Computed properties of Ag4TiGeSe2Te4 (Cm)

Ag4TiGeSe2Te4 was built from Ag2GeSeTe2 (Cmc21) by replacing 50% of the Ge by Si in an ordered pattern, then replacing Si by Ti.

We optimised the atoms and lattice with plane-wave r2SCAN in VASP, keeping the symmetry. We then ran the hybrid HSE06 (VASP) on the result. For comparison we relaxed it with PBEsol (VASP) and the machine-learned potential PET-MAD-S 1.6.

Computing times, on virtual CPUs of a shared Intel Xeon server
Method | k-points | One run
r2SCAN (VASP) | 5×5×5 | not given
r2SCAN (GPAW) | 5×5×5 | 8.2 min on 8 CPUs
PBEsol (VASP) | 5×5×5 | not given
r2SCAN-L (VASP) | 5×5×5 | not given
HSE06 (VASP) | 3×3×3 | not given
PET-MAD-S 1.6 | n/a | under 1 s on 1 CPU
One run is the wall time to compute the 12-atom cell from scratch, at fixed geometry with those k-points, plus any analysis of its bands, orbitals and charges, which differs between methods.

Spin-orbit coupling is left out of the properties listed below, though the crystal holds Te.

The crystal is monoclinic, Cm (No. 8), with a = 7.453 Å, b = 13.114 Å, c = 7.182 Å, β = 90.6°. Its sites are Ti 2a (0.631, 0, 0.493); Ge 2a (0.346, 0, 0.019); Se 2a (0.651, 0, 0.141), 2a (0.349, 0, 0.672); Ag 4b (0.336, 0.3442, 0.988), 4b (0.178, 0.1518, 0.504); Te 4b (0.315, 0.3449, 0.605), 4b (0.184, 0.1627, 0.121). Ti has 2 Se at 2.48 to 2.53 and 2 Te at 2.58 Å; Ag has 1 Se at 2.65 to 2.71 and 3 Te at 2.75 to 2.82 Å; Ge has 2 Se at 2.43 to 2.49 and 2 Te at 2.56 Å.

Property | r2SCAN | HSE06 | PBEsol | PET-MAD-S 1.6
Band gap (eV) | 0.14 | 0.64 | 0.00 | n/a
Formation energy (eV/atom) | −0.297 | n/a | −0.180 | −0.300
Volume per atom (Å³) | 29.25 | n/a | 28.08 | 29.38
Bulk modulus (GPa) | n/a | n/a | n/a | 45

At 0 K, PET-MAD-S 1.6 finds no imaginary vibration at the zone centre.